Relaxed structures: HfTi4N5

In HfTi4N5, one Hf atom in 5 was replaced by Zr, Ta or Bi. All runs used one cell of 50 atoms, in which the atoms and the lattice relaxed.

HfTi4N5 (I4/mmm), relaxed in HISS:
{"group": "I4/mmm", "cell": {"a": 3.023, "c": 21.377}, "sites": [["Hf", "2b", 0, 0, 0.5], ["N", "2a", 0, 0, 0], ["N", "4e", 0, 0, 0.2018], ["N", "4e", 0, 0, 0.3968], ["Ti", "4e", 0, 0, 0.1065], ["Ti", "4e", 0, 0, 0.2991]]}

Zr substituting for Hf in HfTi4N5 (I4/mmm), 1 in 5, relaxed in r2SCAN:
{"group": "I4/m", "cell": {"a": 6.821, "c": 21.537}, "sites": [["Hf", "8h", 0.1013, 0.3, 0.5], ["N", "2b", 0, 0, 0.5], ["N", "4e", 0, 0, 0.1041], ["N", "4e", 0, 0, 0.2987], ["N", "8h", 0.1008, 0.3033, 0], ["N", "16i", 0.1, 0.3002, 0.2014], ["N", "16i", 0.1, 0.2997, 0.397], ["Ti", "4e", 0, 0, 0.2013], ["Ti", "4e", 0, 0, 0.394], ["Ti", "16i", 0.0991, 0.2994, 0.1059], ["Ti", "16i", 0.1005, 0.3002, 0.299], ["Zr", "2a", 0, 0, 0]]}

Zr substituting for Hf in HfTi4N5 (I4/mmm), 1 in 5, relaxed in PBEsol:
{"group": "I4/m", "cell": {"a": 6.778, "c": 21.375}, "sites": [["Hf", "8h", 0.1011, 0.3, 0.5], ["N", "2b", 0, 0, 0.5], ["N", "4e", 0, 0, 0.1042], ["N", "4e", 0, 0, 0.2988], ["N", "8h", 0.1006, 0.3029, 0], ["N", "16i", 0.1, 0.3001, 0.2013], ["N", "16i", 0.1, 0.2998, 0.3968], ["Ti", "4e", 0, 0, 0.2013], ["Ti", "4e", 0, 0, 0.3946], ["Ti", "16i", 0.0994, 0.2995, 0.1053], ["Ti", "16i", 0.1003, 0.3001, 0.2989], ["Zr", "2a", 0, 0, 0]]}

Zr substituting for Hf in HfTi4N5 (I4/mmm), 1 in 5, relaxed in HSE06:
{"group": "I4/m", "cell": {"a": 6.785, "c": 21.442}, "sites": [["Hf", "8h", 0.1013, 0.3001, 0.5], ["N", "2b", 0, 0, 0.5], ["N", "4e", 0, 0, 0.1042], ["N", "4e", 0, 0, 0.2984], ["N", "8h", 0.1007, 0.3028, 0], ["N", "16i", 0.0996, 0.2994, 0.3967], ["N", "16i", 0.1001, 0.3002, 0.2017], ["Ti", "4e", 0, 0, 0.2012], ["Ti", "4e", 0, 0, 0.3937], ["Ti", "16i", 0.0982, 0.2986, 0.1061], ["Ti", "16i", 0.1007, 0.3002, 0.2991], ["Zr", "2a", 0, 0, 0]]}

Ta substituting for Hf in HfTi4N5 (I4/mmm), 1 in 5, relaxed in r2SCAN:
{"group": "I4/m", "cell": {"a": 6.804, "c": 21.483}, "sites": [["Hf", "8h", 0.1013, 0.3016, 0.5], ["N", "2b", 0, 0, 0.5], ["N", "4e", 0, 0, 0.1015], ["N", "4e", 0, 0, 0.2983], ["N", "8h", 0.1009, 0.2983, 0], ["N", "16i", 0.1001, 0.3003, 0.2013], ["N", "16i", 0.1003, 0.3001, 0.3972], ["Ta", "2a", 0, 0, 0], ["Ti", "4e", 0, 0, 0.2004], ["Ti", "4e", 0, 0, 0.3942], ["Ti", "16i", 0.0994, 0.2992, 0.1053], ["Ti", "16i", 0.1006, 0.3003, 0.299]]}

Ta substituting for Hf in HfTi4N5 (I4/mmm), 1 in 5, relaxed in PBEsol:
{"group": "I4/m", "cell": {"a": 6.762, "c": 21.329}, "sites": [["Hf", "8h", 0.1003, 0.3014, 0.5], ["N", "2b", 0, 0, 0.5], ["N", "4e", 0, 0, 0.1018], ["N", "4e", 0, 0, 0.2984], ["N", "8h", 0.1007, 0.2974, 0], ["N", "16i", 0.1001, 0.3002, 0.2011], ["N", "16i", 0.1002, 0.3002, 0.3969], ["Ta", "2a", 0, 0, 0], ["Ti", "4e", 0, 0, 0.2004], ["Ti", "4e", 0, 0, 0.3948], ["Ti", "16i", 0.0997, 0.2994, 0.1049], ["Ti", "16i", 0.1003, 0.3002, 0.299]]}

Ta substituting for Hf in HfTi4N5 (I4/mmm), 1 in 5, relaxed in HSE06:
{"group": "I4/m", "cell": {"a": 6.771, "c": 21.38}, "sites": [["Hf", "8h", 0.1017, 0.3018, 0.5], ["N", "2b", 0, 0, 0.5], ["N", "4e", 0, 0, 0.1018], ["N", "4e", 0, 0, 0.2981], ["N", "8h", 0.1011, 0.2987, 0], ["N", "16i", 0.1003, 0.3001, 0.3968], ["N", "16i", 0.1004, 0.3006, 0.2014], ["Ta", "2a", 0, 0, 0], ["Ti", "4e", 0, 0, 0.2002], ["Ti", "4e", 0, 0, 0.394], ["Ti", "16i", 0.0995, 0.2994, 0.1055], ["Ti", "16i", 0.1015, 0.3009, 0.2991]]}

Bi substituting for Hf in HfTi4N5 (I4/mmm), 1 in 5, relaxed in r2SCAN:
{"group": "I4/m", "cell": {"a": 6.868, "c": 21.67}, "sites": [["Bi", "2a", 0, 0, 0], ["Hf", "8h", 0.1036, 0.2962, 0.5], ["N", "2b", 0, 0, 0.5], ["N", "4e", 0, 0, 0.1085], ["N", "4e", 0, 0, 0.2991], ["N", "8h", 0.1019, 0.3155, 0], ["N", "16i", 0.1001, 0.3001, 0.202], ["N", "16i", 0.1027, 0.3011, 0.397], ["Ti", "4e", 0, 0, 0.2036], ["Ti", "4e", 0, 0, 0.3933], ["Ti", "16i", 0.1011, 0.3005, 0.2988], ["Ti", "16i", 0.1052, 0.3067, 0.108]]}

Bi substituting for Hf in HfTi4N5 (I4/mmm), 1 in 5, relaxed in PBEsol:
{"group": "I4/m", "cell": {"a": 6.824, "c": 21.51}, "sites": [["Bi", "2a", 0, 0, 0], ["Hf", "8h", 0.1039, 0.2957, 0.5], ["N", "2b", 0, 0, 0.5], ["N", "4e", 0, 0, 0.1084], ["N", "4e", 0, 0, 0.2993], ["N", "8h", 0.1013, 0.3151, 0], ["N", "16i", 0.1001, 0.3, 0.202], ["N", "16i", 0.1025, 0.3008, 0.3968], ["Ti", "4e", 0, 0, 0.2036], ["Ti", "4e", 0, 0, 0.3939], ["Ti", "16i", 0.1007, 0.3003, 0.2988], ["Ti", "16i", 0.1045, 0.3066, 0.1075]]}

Bi substituting for Hf in HfTi4N5 (I4/mmm), 1 in 5, relaxed in HSE06:
{"group": "I4/m", "cell": {"a": 6.834, "c": 21.569}, "sites": [["Bi", "2a", 0, 0, 0], ["Hf", "8h", 0.1038, 0.2961, 0.5], ["N", "2b", 0, 0, 0.5], ["N", "4e", 0, 0, 0.1089], ["N", "4e", 0, 0, 0.2986], ["N", "8h", 0.1013, 0.3149, 0], ["N", "16i", 0.1, 0.3003, 0.2022], ["N", "16i", 0.1034, 0.3026, 0.3968], ["Ti", "4e", 0, 0, 0.2036], ["Ti", "4e", 0, 0, 0.3931], ["Ti", "16i", 0.1019, 0.3006, 0.299], ["Ti", "16i", 0.1095, 0.3081, 0.1082]]}

Bi substituting for Hf in HfTi4N5 (I4/mmm), 1 in 5, relaxed in HISS (doubtful: the cells may differ in a second way, such as a distortion that only some of them made, so their differences needn't come from the stated change):
{"group": "I4/m", "cell": {"a": 6.835, "c": 21.566}, "sites": [["Bi", "2a", 0, 0, 0], ["Hf", "8h", 0.1074, 0.2985, 0.5], ["N", "2b", 0, 0, 0.5], ["N", "4e", 0, 0, 0.109], ["N", "4e", 0, 0, 0.3003], ["N", "8h", 0.1028, 0.3165, 0], ["N", "16i", 0.0968, 0.303, 0.3971], ["N", "16i", 0.0995, 0.3021, 0.2034], ["Ti", "4e", 0, 0, 0.2058], ["Ti", "4e", 0, 0, 0.392], ["Ti", "16i", 0.1102, 0.3047, 0.1076], ["Ti", "16i", 0.1272, 0.312, 0.3017]]}
